Relaxed structures: Fe2Pt3Ni3

One point defect at a time was put into Fe2Pt3Ni3: Fe vacancy (next to 4 Ni and 8 Pt); Ni vacancy (next to 4 Fe, 4 Ni and 4 Pt). The perfect cell has 32 atoms. Its lattice was held, and the atoms relaxed.

A neutral Fe vacancy (next to 4 Ni and 8 Pt) in Fe2Pt3Ni3 (P-4m2), 32-atom cell, spin-polarized, relaxed in PBE (VASP):
{"group": "I-4m2", "cell": {"a": 7.46, "c": 15.108}, "sites": [["Fe", "2b", 0, 0, 0.5], ["Fe", "2c", 0, 0.5, 0.25], ["Fe", "2d", 0, 0.5, 0.75], ["Fe", "4e", 0, 0, 0.249], ["Fe", "4f", 0, 0.5, 0], ["Ni", "8h", 0.2496, 0.2504, 0.75], ["Ni", "8i", 0, 0.2492, 0.3713], ["Ni", "8i", 0, 0.2502, 0.8699], ["Pt", "8g", 0.2469, 0.2469, 0], ["Pt", "8i", 0, 0.25, 0.6306], ["Pt", "8i", 0, 0.25, 0.1308]]}

A neutral Ni vacancy (next to 4 Fe, 4 Ni and 4 Pt) in Fe2Pt3Ni3 (P-4m2), 32-atom cell, spin-polarized, relaxed in PBE (VASP):
{"group": "I-4m2", "cell": {"a": 7.46, "c": 15.108}, "sites": [["Fe", "8g", 0.2478, 0.2478, 0], ["Fe", "8h", 0.25, 0.25, 0.25], ["Ni", "2b", 0, 0, 0.5], ["Ni", "4f", 0, 0.5, 0.5001], ["Ni", "8i", 0, 0.2509, 0.8786], ["Ni", "8i", 0, 0.2517, 0.3787], ["Pt", "2c", 0, 0.5, 0.25], ["Pt", "2d", 0, 0.5, 0.75], ["Pt", "4e", 0, 0, 0.2488], ["Pt", "8i", 0, 0.2461, 0.1167], ["Pt", "8i", 0, 0.2494, 0.6189]]}
